Relaxed structures: NiAl3

Biaxial strain was applied to NiAl3 in the (010) plane. Positive strain is tensile. Indices refer to the conventional cell of the ordered crystal (Pmmm). On the tetragonal axes of the simpler crystal in which Al and Ni aren't told apart, (010) is of the type {001}. The atoms and the rest of the lattice relaxed, so that the only stress is the imposed one.

NiAl3 (Pmmm), relaxed in r2SCAN (VASP):
{"group": "Pmmm", "cell": {"a": 2.765, "b": 3.628, "c": 5.482}, "sites": [["Al", "1a", 0, 0, 0], ["Al", "2t", 0.5, 0.5, 0.2665], ["Ni", "1c", 0, 0, 0.5]]}

NiAl3 (Pmmm), relaxed in PBEsol (GPAW):
{"group": "Pmmm", "cell": {"a": 2.765, "b": 3.625, "c": 5.542}, "sites": [["Al", "1a", 0, 0, 0], ["Al", "2t", 0.5, 0.5, 0.2683], ["Ni", "1c", 0, 0, 0.5]]}

NiAl3 (Pmmm), -0.8% biaxial strain in the (010) plane, relaxed in r2SCAN (VASP):
{"group": "Pmmm", "cell": {"a": 2.743, "b": 3.652, "c": 5.438}, "sites": [["Al", "1a", 0, 0, 0], ["Al", "2t", 0.5, 0.5, 0.2658], ["Ni", "1c", 0, 0, 0.5]]}

NiAl3 (Pmmm), -0.8% biaxial strain in the (010) plane, relaxed in PBEsol (GPAW):
{"group": "Pmmm", "cell": {"a": 2.743, "b": 3.652, "c": 5.498}, "sites": [["Al", "1a", 0, 0, 0], ["Al", "2t", 0.5, 0.5, 0.2674], ["Ni", "1c", 0, 0, 0.5]]}

NiAl3 (Pmmm), -1.6% biaxial strain in the (010) plane, relaxed in r2SCAN (VASP):
{"group": "Pmmm", "cell": {"a": 2.721, "b": 3.677, "c": 5.394}, "sites": [["Al", "1a", 0, 0, 0], ["Al", "2t", 0.5, 0.5, 0.2649], ["Ni", "1c", 0, 0, 0.5]]}

NiAl3 (Pmmm), -1.6% biaxial strain in the (010) plane, relaxed in PBEsol (GPAW):
{"group": "Pmmm", "cell": {"a": 2.721, "b": 3.672, "c": 5.454}, "sites": [["Al", "1a", 0, 0, 0], ["Al", "2t", 0.5, 0.5, 0.2666], ["Ni", "1c", 0, 0, 0.5]]}

NiAl3 (Pmmm), -2.4% biaxial strain in the (010) plane, relaxed in r2SCAN (VASP):
{"group": "Pmmm", "cell": {"a": 2.699, "b": 3.7, "c": 5.35}, "sites": [["Al", "1a", 0, 0, 0], ["Al", "2t", 0.5, 0.5, 0.2642], ["Ni", "1c", 0, 0, 0.5]]}

NiAl3 (Pmmm), -2.4% biaxial strain in the (010) plane, relaxed in PBEsol (GPAW):
{"group": "Pmmm", "cell": {"a": 2.699, "b": 3.696, "c": 5.41}, "sites": [["Al", "1a", 0, 0, 0], ["Al", "2t", 0.5, 0.5, 0.2656], ["Ni", "1c", 0, 0, 0.5]]}

NiAl3 (Pmmm), -2.4% biaxial strain in the (010) plane, other dimensions held, relaxed in r2SCAN (VASP):
{"group": "Pmmm", "cell": {"a": 2.699, "b": 3.628, "c": 5.35}, "sites": [["Al", "1a", 0, 0, 0], ["Al", "2t", 0.5, 0.5, 0.2647], ["Ni", "1c", 0, 0, 0.5]]}

NiAl3 (Pmmm), -2.4% biaxial strain in the (010) plane, other dimensions held, relaxed in PBEsol (GPAW):
{"group": "Pmmm", "cell": {"a": 2.699, "b": 3.625, "c": 5.41}, "sites": [["Al", "1a", 0, 0, 0], ["Al", "2t", 0.5, 0.5, 0.2663], ["Ni", "1c", 0, 0, 0.5]]}
